Relaxed structures: NbMo

One point defect at a time was put into NbMo: Nb vacancy; Mo vacancy; Nb-on-Mo antisite. The perfect cell has 32 atoms. Its lattice was held, and the atoms relaxed.

A neutral Nb vacancy in NbMo (Cmmm), 32-atom cell, relaxed in PBE:
{"group": "Immm", "cell": {"a": 9.055, "b": 9.196, "c": 12.916}, "sites": [["Mo", "8k", 0.25, 0.25, 0.25], ["Mo", "8m", 0.2472, 0.5, 0.1259], ["Mo", "8m", 0.2484, 0, 0.1228], ["Mo", "8n", 0.2488, 0.2512, 0.5], ["Nb", "2b", 0, 0.5, 0.5], ["Nb", "2c", 0, 0, 0.5], ["Nb", "2d", 0, 0.5, 0], ["Nb", "4i", 0, 0, 0.25], ["Nb", "4j", 0, 0.5, 0.2495], ["Nb", "8l", 0, 0.2413, 0.1209], ["Nb", "8l", 0, 0.2504, 0.3731]]}

A neutral Mo vacancy in NbMo (Cmmm), 32-atom cell, relaxed in PBE:
{"group": "Immm", "cell": {"a": 9.055, "b": 9.196, "c": 12.916}, "sites": [["Mo", "2a", 0, 0, 0], ["Mo", "2b", 0, 0.5, 0.5], ["Mo", "2d", 0, 0.5, 0], ["Mo", "4i", 0, 0, 0.2491], ["Mo", "4j", 0, 0.5, 0.2488], ["Mo", "8l", 0, 0.2506, 0.3744], ["Mo", "8l", 0, 0.2515, 0.1247], ["Nb", "8k", 0.25, 0.25, 0.25], ["Nb", "8m", 0.2441, 0, 0.3767], ["Nb", "8m", 0.2486, 0.5, 0.3743], ["Nb", "8n", 0.2495, 0.2512, 0.5]]}

A neutral Nb-on-Mo antisite in NbMo (Cmmm), 32-atom cell, relaxed in PBE:
{"group": "Immm", "cell": {"a": 9.055, "b": 9.196, "c": 12.916}, "sites": [["Mo", "2a", 0, 0, 0], ["Mo", "2b", 0, 0.5, 0.5], ["Mo", "2d", 0, 0.5, 0], ["Mo", "4i", 0, 0, 0.2499], ["Mo", "4j", 0, 0.5, 0.2503], ["Mo", "8l", 0, 0.2491, 0.1247], ["Mo", "8l", 0, 0.2518, 0.374], ["Nb", "2c", 0, 0, 0.5], ["Nb", "8k", 0.25, 0.25, 0.25], ["Nb", "8m", 0.2471, 0.5, 0.1263], ["Nb", "8m", 0.2494, 0, 0.1246], ["Nb", "8n", 0.25, 0.25, 0.5]]}
